Relaxed structures: MnCo4Ni3

A uniaxial stress strained MnCo4Ni3 along [001]. Positive strain is tensile. The atoms and the rest of the lattice relaxed, so that the only stress is the imposed one.

MnCo4Ni3 (P-4m2), -1% uniaxial strain along [001], spin-polarized, relaxed in PBEsol (VASP):
{"group": "P-4m2", "cell": {"a": 3.519, "c": 6.835}, "sites": [["Co", "1c", 0.5, 0.5, 0.5], ["Co", "1d", 0, 0, 0.5], ["Co", "2g", 0, 0.5, 0.2611], ["Mn", "1a", 0, 0, 0], ["Ni", "1b", 0.5, 0.5, 0], ["Ni", "2g", 0, 0.5, 0.7461]]}

MnCo4Ni3 (P-4m2), +1% uniaxial strain along [001], spin-polarized, relaxed in PBEsol (VASP):
{"group": "P-4m2", "cell": {"a": 3.493, "c": 6.973}, "sites": [["Co", "1c", 0.5, 0.5, 0.5], ["Co", "1d", 0, 0, 0.5], ["Co", "2g", 0, 0.5, 0.2615], ["Mn", "1a", 0, 0, 0], ["Ni", "1b", 0.5, 0.5, 0], ["Ni", "2g", 0, 0.5, 0.746]]}

MnCo4Ni3 (P-4m2), +2% uniaxial strain along [001], spin-polarized, relaxed in PBEsol (VASP):
{"group": "P-4m2", "cell": {"a": 3.481, "c": 7.042}, "sites": [["Co", "1c", 0.5, 0.5, 0.5], ["Co", "1d", 0, 0, 0.5], ["Co", "2g", 0, 0.5, 0.2616], ["Mn", "1a", 0, 0, 0], ["Ni", "1b", 0.5, 0.5, 0], ["Ni", "2g", 0, 0.5, 0.746]]}

MnCo4Ni3 (P-4m2), +2% uniaxial strain along [001], other dimensions held, spin-polarized, relaxed in PBEsol (VASP):
{"group": "P-4m2", "cell": {"a": 3.505, "c": 7.042}, "sites": [["Co", "1c", 0.5, 0.5, 0.5], ["Co", "1d", 0, 0, 0.5], ["Co", "2g", 0, 0.5, 0.2621], ["Mn", "1a", 0, 0, 0], ["Ni", "1b", 0.5, 0.5, 0], ["Ni", "2g", 0, 0.5, 0.7457]]}
